Relaxed structures: Sr19YAg8Zn4

A second Y atom was put on Sr sites at different distances from the first, in Y-doped Sr5Ag2Zn. All runs used one cell of 32 atoms, in which the atoms and the lattice relaxed.

Sr19YAg8Zn4 (Cm), relaxed in r2SCAN:
{"group": "Cm", "cell": {"a": 15.836, "b": 11.959, "c": 11.966, "beta": 90.25}, "sites": [["Ag", "2a", 0.2433, 0.5, 0.3758], ["Ag", "2a", 0.2478, 0, 0.6312], ["Ag", "2a", 0.2509, 0, 0.8687], ["Ag", "2a", 0.2509, 0.5, 0.1326], ["Ag", "4b", 0.2446, 0.3816, 0.7428], ["Ag", "4b", 0.2499, 0.119, 0.2512], ["Sr", "2a", 0.1039, 0.5, 0.9148], ["Sr", "2a", 0.1047, 0, 0.0798], ["Sr", "2a", 0.1047, 0, 0.4202], ["Sr", "2a", 0.3914, 0.5, 0.5793], ["Sr", "2a", 0.3919, 0.5, 0.9171], ["Sr", "2a", 0.3935, 0, 0.0807], ["Sr", "2a", 0.3987, 0, 0.4258], ["Sr", "4b", 0.1051, 0.172, 0.7516], ["Sr", "4b", 0.1058, 0.3314, 0.2482], ["Sr", "4b", 0.2418, 0.2506, 0.5005], ["Sr", "4b", 0.2523, 0.2504, 0.9987], ["Sr", "4b", 0.3931, 0.3297, 0.2548], ["Sr", "4b", 0.3961, 0.1684, 0.7445], ["Y", "2a", 0.1109, 0.5, 0.5769], ["Zn", "4b", 0.0179, 0.2699, 0.5068], ["Zn", "4b", 0.4971, 0.2499, 0.9996]]}

Sr19YAg8Zn4 (Cm), relaxed in PBEsol:
{"group": "Cm", "cell": {"a": 15.529, "b": 11.784, "c": 11.785, "beta": 90.33}, "sites": [["Ag", "2a", 0.2434, 0.5, 0.3761], ["Ag", "2a", 0.2478, 0, 0.6302], ["Ag", "2a", 0.2504, 0.5, 0.1315], ["Ag", "2a", 0.2506, 0, 0.8698], ["Ag", "4b", 0.2448, 0.3806, 0.7432], ["Ag", "4b", 0.2502, 0.1197, 0.2511], ["Sr", "2a", 0.104, 0.5, 0.9141], ["Sr", "2a", 0.1049, 0, 0.4191], ["Sr", "2a", 0.105, 0, 0.0804], ["Sr", "2a", 0.3912, 0.5, 0.5797], ["Sr", "2a", 0.3914, 0.5, 0.9168], ["Sr", "2a", 0.3934, 0, 0.0818], ["Sr", "2a", 0.3987, 0, 0.4257], ["Sr", "4b", 0.1052, 0.1709, 0.751], ["Sr", "4b", 0.106, 0.3316, 0.2483], ["Sr", "4b", 0.2429, 0.2501, 0.5002], ["Sr", "4b", 0.2513, 0.2503, 0.9989], ["Sr", "4b", 0.3929, 0.3303, 0.2547], ["Sr", "4b", 0.3955, 0.1679, 0.7453], ["Y", "2a", 0.1122, 0.5, 0.5777], ["Zn", "4b", 0.0171, 0.2689, 0.5063], ["Zn", "4b", 0.4978, 0.2502, 0.9995]]}

Sr9YAg4Zn2 (P1), close pair, relaxed in r2SCAN:
32
Lattice="-4.1764 4.1916 -7.9089 4.2343 -4.2029 -7.9457 -8.4129 -8.3966 0.0248" pbc="T T T"
Sr -4.161 -4.2 -15.73
Sr -5.633 -6.972 -13.562
Sr -2.701 -1.407 -13.585
Zn -4.367 -4.098 -12.232
Zn 0.037 -0.013 -11.825
Sr -5.588 -9.788 -10.165
Sr -6.823 -5.529 -10.192
Sr -1.545 -2.859 -10.167
Sr -5.595 -1.564 -10.235
Sr -2.742 1.402 -10.19
Sr -2.813 -6.865 -10.139
Sr -8.375 -8.4 -7.951
Ag 1.001 -3.221 -7.968
Ag -3.142 -9.31 -7.867
Ag -9.361 -5.186 -7.924
Ag -3.234 -1.163 -7.872
Ag -5.172 0.953 -7.928
Ag -5.09 -7.222 -7.8
Ag -1.138 -5.208 -7.815
Ag -7.246 -3.257 -7.844
Y -4.153 -4.247 -7.568
Y -2.738 -6.917 -5.737
Sr -5.557 -9.783 -5.595
Sr -6.976 -5.655 -5.591
Sr -1.364 -2.782 -5.617
Sr -5.614 -1.462 -5.603
Sr -2.762 1.413 -5.611
Zn -4.073 -4.416 -4.419
Zn -8.397 -8.395 -3.874
Sr -5.54 -6.92 -2.311
Sr -2.83 -1.473 -2.274
Sr -8.4 -8.38 -0.058

Sr9YAg4Zn2 (P1), close pair, relaxed in PBEsol:
32
Lattice="-4.1104 4.1331 -7.7628 4.1718 -4.1351 -7.7963 -8.2888 -8.2747 0.0314" pbc="T T T"
Sr -4.087 -4.136 -15.449
Sr -5.53 -6.868 -13.306
Sr -2.662 -1.379 -13.333
Zn -4.29 -4.037 -11.984
Zn 0.045 -0.006 -11.614
Sr -5.499 -9.634 -9.959
Sr -6.732 -5.452 -9.993
Sr -1.512 -2.808 -9.973
Sr -5.514 -1.535 -10.048
Sr -2.709 1.374 -9.996
Sr -2.767 -6.763 -9.945
Sr -8.253 -8.273 -7.779
Ag -9.23 -5.12 -7.767
Ag 0.998 -3.155 -7.807
Ag -5.101 0.952 -7.782
Ag -3.087 -9.183 -7.717
Ag -5.027 -7.115 -7.655
Ag -1.116 -5.127 -7.668
Ag -7.134 -3.2 -7.695
Ag -3.18 -1.138 -7.729
Y -4.097 -4.171 -7.456
Y -2.702 -6.82 -5.648
Sr -5.471 -9.634 -5.484
Sr -6.87 -5.561 -5.48
Sr -1.348 -2.734 -5.512
Sr -5.521 -1.429 -5.495
Sr -2.722 1.393 -5.51
Zn -4.015 -4.344 -4.321
Zn -8.271 -8.266 -3.804
Sr -5.458 -6.834 -2.25
Sr -2.792 -1.438 -2.221
Sr -8.277 -8.261 -0.031

Sr9YAg4Zn2 (Cm), middle pair, relaxed in r2SCAN:
{"group": "Cm", "cell": {"a": 15.602, "b": 11.936, "c": 11.943, "beta": 90.09}, "sites": [["Ag", "2a", 0.2493, 0, 0.6321], ["Ag", "2a", 0.2502, 0, 0.8698], ["Ag", "2a", 0.2505, 0.5, 0.3825], ["Ag", "2a", 0.2511, 0.5, 0.132], ["Ag", "4b", 0.2495, 0.1185, 0.2526], ["Ag", "4b", 0.2495, 0.381, 0.7365], ["Sr", "2a", 0.0978, 0, 0.4266], ["Sr", "2a", 0.1042, 0, 0.082], ["Sr", "2a", 0.1057, 0.5, 0.9107], ["Sr", "2a", 0.3938, 0.5, 0.9107], ["Sr", "2a", 0.3954, 0, 0.082], ["Sr", "2a", 0.4003, 0, 0.4256], ["Sr", "4b", 0.1025, 0.1692, 0.7473], ["Sr", "4b", 0.1071, 0.3323, 0.2521], ["Sr", "4b", 0.2475, 0.2481, 0.5004], ["Sr", "4b", 0.2511, 0.2504, 0.9976], ["Sr", "4b", 0.3936, 0.3313, 0.2557], ["Sr", "4b", 0.3969, 0.1694, 0.745], ["Y", "2a", 0.1153, 0.5, 0.576], ["Y", "2a", 0.3815, 0.5, 0.5786], ["Zn", "4b", 0.0052, 0.2566, 0.5082], ["Zn", "4b", 0.4995, 0.2498, 0.0003]]}

Sr9YAg4Zn2 (Cm), middle pair, relaxed in PBEsol:
{"group": "Cm", "cell": {"a": 15.28, "b": 11.783, "c": 11.765, "beta": 90.11}, "sites": [["Ag", "2a", 0.2492, 0, 0.6309], ["Ag", "2a", 0.2503, 0, 0.8709], ["Ag", "2a", 0.2504, 0.5, 0.3816], ["Ag", "2a", 0.2513, 0.5, 0.1311], ["Ag", "4b", 0.2494, 0.3801, 0.7374], ["Ag", "4b", 0.2494, 0.1191, 0.2524], ["Sr", "2a", 0.098, 0, 0.4258], ["Sr", "2a", 0.1043, 0, 0.0827], ["Sr", "2a", 0.106, 0.5, 0.9105], ["Sr", "2a", 0.3934, 0.5, 0.9101], ["Sr", "2a", 0.3952, 0, 0.0831], ["Sr", "2a", 0.4002, 0, 0.4252], ["Sr", "4b", 0.1027, 0.1681, 0.7475], ["Sr", "4b", 0.1071, 0.3326, 0.2518], ["Sr", "4b", 0.2474, 0.2478, 0.5002], ["Sr", "4b", 0.2512, 0.2502, 0.9981], ["Sr", "4b", 0.3935, 0.3315, 0.2559], ["Sr", "4b", 0.3966, 0.1684, 0.7451], ["Y", "2a", 0.1159, 0.5, 0.5765], ["Y", "2a", 0.3808, 0.5, 0.579], ["Zn", "4b", 0.0057, 0.257, 0.5081], ["Zn", "4b", 0.4994, 0.2498, 0.9999]]}

Sr9YAg4Zn2 (Cm), far pair, relaxed in r2SCAN:
{"group": "Cm", "cell": {"a": 15.703, "b": 11.915, "c": 11.896, "beta": 90.64}, "sites": [["Ag", "2a", 0.2426, 0.5, 0.3747], ["Ag", "2a", 0.2472, 0, 0.6312], ["Ag", "2a", 0.2528, 0, 0.8689], ["Ag", "2a", 0.2574, 0.5, 0.1253], ["Ag", "4b", 0.25, 0.3819, 0.75], ["Ag", "4b", 0.25, 0.1193, 0.2499], ["Sr", "2a", 0.0997, 0, 0.0743], ["Sr", "2a", 0.1057, 0, 0.419], ["Sr", "2a", 0.1063, 0.5, 0.9155], ["Sr", "2a", 0.3939, 0.5, 0.5846], ["Sr", "2a", 0.3946, 0, 0.081], ["Sr", "2a", 0.4, 0, 0.4257], ["Sr", "4b", 0.1031, 0.1701, 0.7556], ["Sr", "4b", 0.1064, 0.3316, 0.244], ["Sr", "4b", 0.241, 0.2519, 0.5018], ["Sr", "4b", 0.259, 0.2518, 0.9982], ["Sr", "4b", 0.3936, 0.3316, 0.256], ["Sr", "4b", 0.397, 0.17, 0.7444], ["Y", "2a", 0.1127, 0.5, 0.5817], ["Y", "2a", 0.3871, 0.5, 0.9183], ["Zn", "4b", 0.0186, 0.27, 0.5063], ["Zn", "4b", 0.4813, 0.2701, 0.9936]]}

Sr9YAg4Zn2 (Cm), far pair, relaxed in PBEsol:
{"group": "Cm", "cell": {"a": 15.396, "b": 11.75, "c": 11.721, "beta": 90.8}, "sites": [["Ag", "2a", 0.2429, 0.5, 0.3749], ["Ag", "2a", 0.2474, 0, 0.63], ["Ag", "2a", 0.2526, 0, 0.87], ["Ag", "2a", 0.2571, 0.5, 0.1251], ["Ag", "4b", 0.25, 0.1197, 0.25], ["Ag", "4b", 0.25, 0.3808, 0.75], ["Sr", "2a", 0.0997, 0, 0.0744], ["Sr", "2a", 0.1053, 0, 0.4175], ["Sr", "2a", 0.1065, 0.5, 0.9149], ["Sr", "2a", 0.3935, 0.5, 0.585], ["Sr", "2a", 0.3946, 0, 0.0825], ["Sr", "2a", 0.4003, 0, 0.4256], ["Sr", "4b", 0.1034, 0.169, 0.7548], ["Sr", "4b", 0.1065, 0.3317, 0.2435], ["Sr", "4b", 0.2422, 0.2509, 0.5013], ["Sr", "4b", 0.2578, 0.251, 0.9987], ["Sr", "4b", 0.3935, 0.3317, 0.2565], ["Sr", "4b", 0.3966, 0.169, 0.7452], ["Y", "2a", 0.1147, 0.5, 0.5822], ["Y", "2a", 0.3853, 0.5, 0.9177], ["Zn", "4b", 0.0182, 0.2694, 0.506], ["Zn", "4b", 0.4818, 0.2694, 0.994]]}
